Relaxed structures: Al3Ga3N3P2As

In Al3Ga3N3P2As, every Ga atom was replaced by B or In. Each began in the structure of Al3Ga3N3P2As, and the atoms and the lattice relaxed within its symmetry.

Al3Ga3N3P2As (P1), relaxed in r2SCAN (VASP) (doubtful: the result may have an error that comes from the set-up or the analysis):
24
Lattice="-0.1619 6.1219 0.0017 -0.0008 0.002 7.0326 8.5422 0.0391 -0.0009" pbc="T T T"
Ga 0.349 0.233 0.011
Ga 5.425 2.209 0.011
N 0.843 1.114 1.801
Ga 2.824 1.259 1.751
Ga 8.196 2.867 1.784
N 6.131 2.963 1.806
Ga 5.72 4.887 1.784
P 3.424 5.134 1.77
As 6.557 0.162 3.544
Al 0.383 0.283 3.515
Al 5.424 2.257 3.521
Al 2.748 3.842 3.534
N 3.503 2.12 3.576
P 0.468 4.038 3.552
N 0.865 1.168 5.223
Al 8.168 2.766 5.246
N 6.199 2.981 5.218
Al 2.795 1.316 5.272
Al 5.741 4.806 5.252
P 3.446 5.179 5.257
As 6.538 0.115 7.006
N 3.446 2.075 6.984
Ga 2.714 3.904 7.01
P 0.43 3.995 7.001

Al3Ga3N3P2As (P1), relaxed in PBEsol (VASP) (doubtful: the result may have an error that comes from the set-up or the analysis):
24
Lattice="-0.1636 6.1238 0.0022 -0.0009 0.0025 7.0092 8.5275 0.0363 -0.0011" pbc="T T T"
Ga 0.368 0.238 0.011
Ga 5.409 2.211 0.009
Ga 2.823 1.275 1.746
N 0.851 1.12 1.786
Ga 8.175 2.85 1.774
N 6.119 2.954 1.791
Ga 5.715 4.87 1.778
P 3.417 5.151 1.763
As 6.555 0.166 3.531
Al 0.406 0.285 3.502
Al 5.406 2.26 3.505
Al 2.727 3.848 3.522
P 0.443 4.035 3.546
N 3.488 2.12 3.555
N 0.871 1.162 5.216
Al 8.138 2.734 5.234
N 6.173 2.958 5.21
Al 5.741 4.793 5.236
P 3.444 5.193 5.24
Al 2.795 1.328 5.258
As 6.534 0.12 6.986
N 3.44 2.087 6.97
Ga 2.701 3.909 6.987
P 0.415 4.001 6.974

Al3B3N3P2As (P1), relaxed in PBEsol (VASP) (doubtful: the result may have an error that comes from the set-up or the analysis):
24
Lattice="-0.3713 5.6004 -0.0262 -0.0133 -0.0301 6.4005 7.918 -0.2677 -0.0165" pbc="T T T"
B 0.596 0.218 0.056
B 4.841 2.045 0.072
P 0.363 3.722 0.065
As 6.188 0.195 0.159
N 3.251 1.917 0.222
B 2.438 3.382 0.179
N 1.245 0.651 1.334
N 5.499 2.844 1.317
B 7.01 2.947 1.387
B 5.071 4.343 1.42
P 3.177 4.682 1.449
B 2.709 0.984 1.466
As 6.1 -0.176 3.039
N 3.07 1.598 2.962
Al 2.232 3.282 2.973
Al 0.574 0.191 3.091
Al 4.935 1.93 3.118
P -0.057 3.287 3.055
Al 2.674 1.055 4.9
Al 5.077 4.241 4.917
P 2.79 4.325 4.933
N 0.819 0.834 5.016
Al 7.298 1.893 4.999
N 5.366 2.399 5.031

Al3In3N3P2As (P1), relaxed in PBEsol (VASP) (doubtful: the result may have an error that comes from the set-up or the analysis):
24
Lattice="-0.168 6.3773 -0.0028 -0.0059 -0.0034 7.3506 8.8684 0.0408 -0.0072" pbc="T T T"
In 2.991 1.324 1.881
P 3.46 5.258 1.904
N 0.851 1.058 2.013
In 8.473 2.921 1.992
N 6.257 2.992 2.011
In 5.933 5.13 1.957
Al 0.421 0.275 3.71
Al 5.615 2.38 3.73
As 6.868 0.285 3.826
Al 2.891 4.01 3.766
P 0.582 4.278 3.824
N 3.686 2.288 3.869
N 0.939 1.265 5.319
N 6.501 3.174 5.295
Al 2.886 1.394 5.446
Al 8.493 2.868 5.372
Al 6.001 4.997 5.402
P 3.67 5.498 5.369
As 6.756 0.032 7.24
N 3.483 2.071 7.159
In 2.726 4.103 7.195
In 0.409 0.23 7.326
In 5.637 2.31 7.286
P 0.257 4.028 7.261

Al3In3N3P2As (P1), held on the lattice of Al3Ga3N3P2As, relaxed in r2SCAN (VASP) (doubtful: the result may have an error that comes from the set-up or the analysis):
24
Lattice="-0.1617 6.1226 0.0014 -0.0007 0.0016 7.0325 8.5426 0.0394 -0.0008" pbc="T T T"
In 2.953 1.301 1.828
P 3.332 5.048 1.789
N 0.874 0.962 1.936
In 8.117 2.697 1.948
N 5.973 2.892 1.921
In 5.743 4.983 1.855
Al 0.446 0.195 3.556
Al 5.387 2.32 3.584
Al 2.772 3.877 3.603
As 6.648 0.346 3.658
N 3.543 2.208 3.723
P 0.538 4.057 3.689
N 0.928 1.166 5.097
N 6.247 3.092 5.068
P 3.576 5.312 5.134
Al 2.795 1.314 5.208
Al 8.143 2.647 5.155
Al 5.831 4.87 5.193
In 2.542 3.947 6.844
As 6.568 0.149 6.923
N 3.329 1.986 6.853
In 5.408 2.314 6.947
In 0.498 0.179 7.016
P 0.147 3.82 6.966

Al3In3N3P2As (P1), held on the lattice of Al3Ga3N3P2As, relaxed in PBEsol (VASP) (doubtful: the result may have an error that comes from the set-up or the analysis):
24
Lattice="-0.1635 6.1241 0.0019 -0.0007 0.0021 7.0091 8.5272 0.0364 -0.0008" pbc="T T T"
P 3.309 5.049 1.745
In 2.956 1.307 1.819
N 0.883 0.961 1.926
N 5.974 2.909 1.911
In 5.728 4.995 1.856
In 8.118 2.696 1.954
Al 0.474 0.168 3.539
Al 5.361 2.34 3.566
Al 2.759 3.889 3.583
As 6.649 0.373 3.656
N 3.524 2.211 3.7
P 0.521 4.032 3.732
N 0.942 1.131 5.089
Al 8.092 2.547 5.146
N 6.223 3.075 5.057
P 3.615 5.326 5.104
Al 2.801 1.312 5.193
Al 5.875 4.864 5.194
N 3.309 2.009 6.838
In 2.489 3.956 6.769
As 6.568 0.195 6.912
In 5.377 2.35 6.934
P 0.083 3.817 6.924
In 0.524 0.165 7.002
